Relaxed structures: HC2N3

Films of HC2N3 with (110) faces were cut to different thicknesses. Each has the bulk's composition, and bare surfaces. The in-plane lattice was held at the bulk's, and all atoms relaxed.

HC2N3 (Cmc21), relaxed in HSE06:
{"group": "Cmc2_1", "cell": {"a": 7.604, "b": 4.471, "c": 4.018}, "sites": [["C", "8b", 0.1713, 0.1593, 0.5], ["H", "4a", 0, 0.3871, 0.2019], ["N", "4a", 0, 0.2799, 0.4259], ["N", "8b", 0.1993, 0.135, 0.8572]]}

HC2N3 (Cmc21), relaxed in r2SCAN:
{"group": "Cmc2_1", "cell": {"a": 7.628, "b": 4.489, "c": 4.035}, "sites": [["C", "8b", 0.171, 0.1596, 0.5001], ["H", "4a", 0, 0.3872, 0.2009], ["N", "4a", 0, 0.2815, 0.4254], ["N", "8b", 0.1983, 0.1355, 0.8578]]}

HC2N3 (Cmc21), relaxed in r2SCAN+D3(BJ)-ATM:
{"group": "Cmc2_1", "cell": {"a": 7.615, "b": 4.481, "c": 4.031}, "sites": [["C", "8b", 0.1709, 0.1597, 0.5003], ["H", "4a", 0, 0.3879, 0.2001], ["N", "4a", 0, 0.2823, 0.4251], ["N", "8b", 0.1979, 0.1357, 0.8582]]}

The (110) surface of HC2N3 (Cmc21), 3.9 Å film, relaxed in HSE06:
12
Lattice="4.4104 0 0 0 4.0177 0 0 0 16.0593" pbc="T T F"
H 1.609 2.74 6.571
N 1.631 3.739 6.765
N 3.088 1.405 6.975
C 2.917 0.141 7.083
N 3.876 3.411 7.741
C 0.765 4.002 7.991
C 3.757 1.993 8.069
N 0.646 1.402 8.318
C 1.606 2.149 8.977
N 1.434 3.414 9.084
N 2.892 1.73 9.295
H 2.914 0.731 9.489

The (110) surface of HC2N3 (Cmc21), 3.9 Å film, relaxed in PBEsol:
12
Lattice="4.4181 0 0 0 4.0263 0 0 0 16.0593" pbc="T T F"
H 1.638 2.717 6.595
N 1.637 3.741 6.762
N 3.091 1.422 6.965
C 2.921 0.145 7.07
N 3.882 3.427 7.746
C 0.767 4.018 7.995
C 3.763 2.005 8.065
N 0.649 1.414 8.313
C 1.61 2.158 8.989
N 1.439 3.435 9.094
N 2.893 1.728 9.298
H 2.893 0.704 9.464

The (110) surface of HC2N3 (Cmc21), 3.9 Å film, relaxed in r2SCAN:
12
Lattice="4.4253 0 0 0 4.035 0 0 0 16.0593" pbc="T T F"
H 1.619 2.751 6.572
N 1.641 3.754 6.756
N 3.103 1.412 6.965
C 2.928 0.141 7.071
N 3.889 3.426 7.74
C 0.766 4.018 8
C 3.771 2.001 8.06
N 0.649 1.409 8.32
C 1.61 2.159 8.988
N 1.435 3.429 9.094
N 2.897 1.737 9.303
H 2.919 0.734 9.487

The (110) surface of HC2N3 (Cmc21), 3.9 Å film, relaxed in r2SCAN+D3(BJ)-ATM:
12
Lattice="4.4184 0 0 0 4.0307 0 0 0 16.0593" pbc="T T F"
H 1.615 2.745 6.575
N 1.636 3.749 6.756
N 3.098 1.412 6.963
C 2.923 0.142 7.069
N 3.881 3.424 7.741
C 0.765 4.015 8.001
C 3.766 2 8.059
N 0.65 1.408 8.318
C 1.608 2.157 8.991
N 1.432 3.427 9.097
N 2.894 1.734 9.304
H 2.916 0.73 9.485

The (110) surface of HC2N3 (Cmc21), 7.7 Å film, relaxed in HSE06:
24
Lattice="4.4104 0 0 0 4.0177 0 0 0 19.9174" pbc="T T F"
H 1.679 2.646 6.762
N 3.095 1.399 6.922
N 1.669 3.655 6.921
C 2.937 0.139 7.111
N 3.902 3.421 7.721
C 3.752 2 8.01
C 0.777 4.014 8.044
N 0.667 1.424 8.271
N 2.934 1.793 9.205
C 1.521 2.016 9.323
N 1.255 3.449 9.303
H 3.205 0.9 9.649
H 3.579 2.908 10.269
C 0.853 0.007 10.594
N 1.118 1.44 10.614
N 3.85 3.802 10.713
N 1.706 3.433 11.646
C 1.597 2.005 11.874
C 3.032 4.009 11.908
N 2.882 1.413 12.197
C 3.847 2.148 12.806
N 0.704 1.646 12.997
N 3.689 3.408 12.995
H 0.695 0.637 13.155

The (110) surface of HC2N3 (Cmc21), 7.7 Å film, relaxed in PBEsol:
24
Lattice="4.4181 0 0 0 4.0263 0 0 0 19.9174" pbc="T T F"
H 1.711 2.624 6.776
N 3.096 1.415 6.919
N 1.676 3.657 6.912
C 2.941 0.142 7.103
N 3.91 3.437 7.721
C 0.784 0.001 8.036
C 3.762 2.01 8.009
N 0.679 1.434 8.261
N 2.949 1.797 9.215
C 1.532 2.024 9.324
N 1.266 3.464 9.301
H 3.232 0.882 9.677
H 3.564 2.895 10.24
C 0.846 0.011 10.593
N 1.112 1.451 10.616
N 3.847 3.81 10.702
N 1.699 3.447 11.656
C 1.593 2.014 11.881
C 3.034 4.023 11.908
N 2.885 1.424 12.196
C 3.855 2.155 12.815
N 0.702 1.644 13.006
N 3.699 3.428 12.999
H 0.667 0.611 13.142

The (110) surface of HC2N3 (Cmc21), 7.7 Å film, relaxed in r2SCAN:
24
Lattice="4.4253 0 0 0 4.035 0 0 0 19.9174" pbc="T T F"
H 1.682 2.66 6.752
N 3.105 1.406 6.91
N 1.673 3.672 6.902
C 2.945 0.139 7.097
N 3.911 3.437 7.715
C 3.762 2.007 8
C 0.778 4.033 8.036
N 0.672 1.431 8.26
N 2.946 1.798 9.209
C 1.529 2.025 9.322
N 1.267 3.466 9.299
H 3.217 0.898 9.651
H 3.59 2.915 10.267
C 0.853 0.007 10.596
N 1.114 1.449 10.619
N 3.861 3.815 10.709
N 1.709 3.449 11.657
C 1.604 2.015 11.882
C 3.045 4.024 11.917
N 2.896 1.42 12.202
C 3.862 2.157 12.82
N 0.708 1.654 13.015
N 3.702 3.424 13.007
H 0.699 0.642 13.165

The (110) surface of HC2N3 (Cmc21), 7.7 Å film, relaxed in r2SCAN+D3(BJ)-ATM:
24
Lattice="4.4184 0 0 0 4.0307 0 0 0 19.9174" pbc="T T F"
H 1.678 2.655 6.755
N 3.1 1.406 6.912
N 1.668 3.668 6.903
C 2.939 0.139 7.098
N 3.902 3.435 7.721
C 3.756 2.006 8.004
C 0.777 4.029 8.038
N 0.672 1.431 8.262
N 2.943 1.794 9.212
C 1.527 2.023 9.323
N 1.268 3.464 9.299
H 3.212 0.892 9.652
H 3.584 2.907 10.265
C 0.851 0.008 10.595
N 1.11 1.449 10.618
N 3.854 3.809 10.706
N 1.705 3.447 11.656
C 1.601 2.014 11.879
C 3.04 4.021 11.914
N 2.894 1.42 12.196
C 3.857 2.155 12.82
N 0.71 1.652 13.015
N 3.696 3.421 13.005
H 0.7 0.64 13.162

The (110) surface of HC2N3 (Cmc21), 11.6 Å film, relaxed in HSE06:
36
Lattice="4.4104 0 0 0 4.0177 0 0 0 23.7756" pbc="T T F"
H 1.678 2.638 6.763
N 3.094 1.392 6.925
N 1.668 3.648 6.919
C 2.935 0.131 7.111
N 3.899 3.415 7.724
C 3.755 1.993 8.011
C 0.775 4.008 8.043
N 0.671 1.42 8.262
N 2.94 1.784 9.211
C 1.52 2.011 9.319
N 1.25 3.445 9.302
H 3.188 0.886 9.636
H 3.62 2.857 10.359
C 0.877 0.009 10.608
N 1.113 1.442 10.597
N 3.897 3.736 10.814
N 1.733 3.45 11.625
C 1.591 2.019 11.841
C 3.043 0.01 11.935
N 2.902 1.441 12.151
N 0.738 1.727 12.961
C 3.758 2.018 13.168
N 3.522 3.451 13.179
H 1.015 0.848 13.416
H 1.447 2.895 14.14
C 3.115 0.003 14.457
N 3.384 1.436 14.473
N 1.695 3.793 14.565
N 3.964 3.429 15.513
C 3.86 1.999 15.733
C 0.88 4.002 15.765
N 0.736 1.406 16.052
C 1.7 2.14 16.664
N 2.967 1.639 16.856
N 1.541 3.401 16.851
H 2.957 0.63 17.013

The (110) surface of HC2N3 (Cmc21), 11.6 Å film, relaxed in PBEsol:
36
Lattice="4.4181 0 0 0 4.0263 0 0 0 23.7756" pbc="T T F"
H 1.712 2.615 6.774
N 3.097 1.407 6.919
N 1.677 3.649 6.907
C 2.941 0.134 7.1
N 3.91 3.429 7.722
C 3.768 2.001 8.007
C 0.785 4.02 8.033
N 0.684 1.429 8.251
N 2.957 1.787 9.219
C 1.533 2.02 9.318
N 1.265 3.46 9.297
H 3.215 0.87 9.66
H 3.608 2.846 10.325
C 0.873 0.012 10.605
N 1.108 1.453 10.599
N 3.896 3.745 10.798
N 1.729 3.465 11.629
C 1.593 2.027 11.847
C 3.05 0.014 11.929
N 2.914 1.452 12.146
N 0.747 1.732 12.977
C 3.77 2.026 13.171
N 3.535 3.466 13.177
H 1.035 0.833 13.451
H 1.428 2.883 14.116
C 3.11 0.007 14.457
N 3.378 1.447 14.479
N 1.686 3.8 14.557
N 3.959 3.443 15.525
C 3.858 2.007 15.743
C 0.875 4.015 15.768
N 0.733 1.416 16.054
C 1.702 2.147 16.676
N 2.966 1.636 16.868
N 1.546 3.42 16.857
H 2.931 0.602 17.002

The (110) surface of HC2N3 (Cmc21), 11.6 Å film, relaxed in r2SCAN:
36
Lattice="4.4253 0 0 0 4.035 0 0 0 23.7756" pbc="T T F"
H 1.68 2.652 6.746
N 3.103 1.399 6.905
N 1.67 3.664 6.894
C 2.941 0.132 7.089
N 3.907 3.43 7.711
C 3.764 1.999 7.994
C 0.775 4.027 8.029
N 0.674 1.427 8.245
N 2.951 1.789 9.207
C 1.526 2.02 9.311
N 1.261 3.462 9.291
H 3.196 0.883 9.625
H 3.629 2.865 10.349
C 0.876 0.01 10.604
N 1.107 1.451 10.595
N 3.905 3.749 10.804
N 1.733 3.468 11.63
C 1.596 2.028 11.843
C 3.055 0.01 11.932
N 2.918 1.45 12.146
N 0.745 1.732 12.972
C 3.775 2.027 13.171
N 3.543 3.469 13.181
H 1.022 0.848 13.427
H 1.455 2.901 14.15
C 3.124 0.003 14.464
N 3.389 1.445 14.485
N 1.7 3.807 14.568
N 3.977 3.445 15.531
C 3.876 2.009 15.747
C 0.886 4.017 15.782
N 0.744 1.413 16.064
C 1.709 2.149 16.686
N 2.98 1.647 16.882
N 1.548 3.416 16.871
H 2.97 0.635 17.03

The (110) surface of HC2N3 (Cmc21), 11.6 Å film, relaxed in r2SCAN+D3(BJ)-ATM:
36
Lattice="4.4184 0 0 0 4.0307 0 0 0 23.7756" pbc="T T F"
H 1.676 2.647 6.752
N 3.098 1.398 6.91
N 1.666 3.66 6.897
C 2.936 0.132 7.094
N 3.899 3.428 7.721
C 3.758 1.998 8
C 0.774 4.023 8.034
N 0.674 1.427 8.249
N 2.947 1.785 9.213
C 1.525 2.019 9.316
N 1.262 3.46 9.295
H 3.193 0.879 9.632
H 3.621 2.859 10.347
C 0.873 0.01 10.606
N 1.103 1.451 10.598
N 3.898 3.744 10.802
N 1.728 3.465 11.632
C 1.593 2.026 11.844
C 3.05 0.011 11.931
N 2.915 1.45 12.143
N 0.746 1.729 12.973
C 3.77 2.025 13.169
N 3.54 3.467 13.178
H 1.023 0.844 13.428
H 1.451 2.894 14.144
C 3.119 0.003 14.46
N 3.381 1.445 14.481
N 1.696 3.801 14.562
N 3.969 3.442 15.526
C 3.869 2.008 15.741
C 0.885 4.013 15.775
N 0.745 1.413 16.055
C 1.707 2.147 16.682
N 2.978 1.644 16.878
N 1.546 3.414 16.865
H 2.967 0.632 17.023
